Relaxed structures: NaTlO2

Films of NaTlO2 were cut with (001) or (101) faces. Each has the bulk's composition, and bare surfaces. Indices refer to the conventional cell of the ordered crystal (I41/amd). On the cubic axes of the simpler crystal in which Na and Tl aren't told apart, (001) is of the type {100} and (101) is of the type {210}. The in-plane lattice was held at the bulk's, and all atoms relaxed.

NaTlO2 (I41/amd), relaxed in r2SCAN:
{"group": "I4_1/amd", "origin": 2, "cell": {"a": 4.805, "c": 9.303}, "sites": [["Na", "4b", 0, 0.25, 0.375], ["O", "8e", 0, 0.25, 0.1058], ["Tl", "4a", 0, 0.25, 0.875]]}

NaTlO2 (I41/amd), relaxed in PBEsol:
{"group": "I4_1/amd", "origin": 2, "cell": {"a": 4.792, "c": 9.377}, "sites": [["Na", "4b", 0, 0.25, 0.375], ["O", "8e", 0, 0.25, 0.1045], ["Tl", "4a", 0, 0.25, 0.875]]}

NaTlO2 (I41/amd), relaxed in r2SCAN+D3(BJ):
{"group": "I4_1/amd", "origin": 2, "cell": {"a": 4.773, "c": 9.272}, "sites": [["Na", "4b", 0, 0.25, 0.375], ["O", "8e", 0, 0.25, 0.1071], ["Tl", "4a", 0, 0.25, 0.875]]}

The (001) surface of NaTlO2 (I41/amd), 9.4 Å film, relaxed in r2SCAN:
16
Lattice="4.8044 0 0 0 4.8044 0 0 0 20.4163" pbc="T T F"
O 0 0 6.614
Na 2.402 0 6.655
Tl 0 2.402 6.683
O 2.402 2.402 6.851
O 0 2.402 8.882
Na 0 0 9.027
Tl 2.402 2.402 9.037
O 2.402 0 9.226
O 2.402 2.402 11.19
Tl 2.402 0 11.38
Na 0 2.402 11.389
O 0 0 11.535
O 2.402 0 13.565
Tl 0 0 13.734
O 0 2.402 13.802
Na 2.402 2.402 13.761

The (001) surface of NaTlO2 (I41/amd), 9.4 Å film, relaxed in PBEsol:
16
Lattice="4.7917 0 0 0 4.7917 0 0 0 20.4163" pbc="T T F"
O 0 0 6.601
Na 2.396 0 6.623
Tl 0 2.396 6.663
O 2.396 2.396 6.835
O 0 2.396 8.863
Na 0 0 9.015
Tl 2.396 2.396 9.027
O 2.396 0 9.232
O 2.396 2.396 11.184
Tl 2.396 0 11.39
Na 0 2.396 11.402
O 0 0 11.554
O 2.396 0 13.581
Tl 0 0 13.753
O 0 2.396 13.815
Na 2.396 2.396 13.794

The (001) surface of NaTlO2 (I41/amd), 9.4 Å film, relaxed in r2SCAN+D3(BJ):
16
Lattice="4.773 0 0 0 4.773 0 0 0 20.4163" pbc="T T F"
O 0 0 6.615
Na 2.386 0 6.662
Tl 0 2.386 6.679
O 2.386 2.386 6.844
O 0 2.386 8.884
Na 0 0 9.029
Tl 2.386 2.386 9.037
O 2.386 0 9.22
O 2.386 2.386 11.197
Tl 2.386 0 11.38
Na 0 2.386 11.387
O 0 0 11.532
O 2.386 0 13.572
Tl 0 0 13.738
O 0 2.386 13.801
Na 2.386 2.386 13.754

The (101) surface of NaTlO2 (I41/amd), 8.5 Å film, relaxed in r2SCAN:
16
Lattice="4.8044 0 0 -2.4022 5.2358 0 0 0 20.467" pbc="T T F"
Na 0 1.222 6.535
O 2.402 1.26 6.647
Tl 2.402 3.052 7.663
O 0 3.215 7.718
O 2.402 5.005 8.442
Tl 0 5.174 8.567
O 2.402 1.816 9.663
Na 0 1.983 9.741
Na 2.402 4.06 10.726
O 0 4.227 10.804
Tl 2.402 0.869 11.9
O 0 1.037 12.025
O 2.402 2.828 12.749
Tl 0 2.991 12.804
O 0 4.783 13.82
Na 2.402 4.821 13.932

The (101) surface of NaTlO2 (I41/amd), 8.5 Å film, relaxed in PBEsol:
16
Lattice="4.7917 0 0 -2.3958 5.2652 0 0 0 20.467" pbc="T T F"
Na 0 1.208 6.536
O 2.396 1.249 6.654
Tl 2.396 3.043 7.68
O 0 3.219 7.717
O 2.396 5.01 8.432
Tl 0 5.189 8.562
O 2.396 1.809 9.669
Na 0 1.987 9.744
Na 2.396 4.089 10.723
O 0 4.267 10.798
Tl 2.396 0.887 11.905
O 0 1.066 12.034
O 2.396 2.857 12.75
Tl 0 3.033 12.787
O 0 4.827 13.813
Na 2.396 4.869 13.931

The (101) surface of NaTlO2 (I41/amd), 8.5 Å film, relaxed in r2SCAN+D3(BJ):
16
Lattice="4.773 0 0 -2.3865 5.2142 0 0 0 20.467" pbc="T T F"
Na 0 1.201 6.535
O 2.386 1.238 6.649
Tl 2.386 3.033 7.663
O 0 3.191 7.715
O 2.387 4.986 8.452
Tl 0 5.149 8.576
O 2.386 1.816 9.67
Na 0 1.975 9.743
Na 2.386 4.042 10.724
O 0 4.201 10.797
Tl 2.386 0.869 11.891
O 0 1.032 12.015
O 2.387 2.827 12.752
Tl 0 2.985 12.804
O 0 4.78 13.818
Na 2.386 4.817 13.932
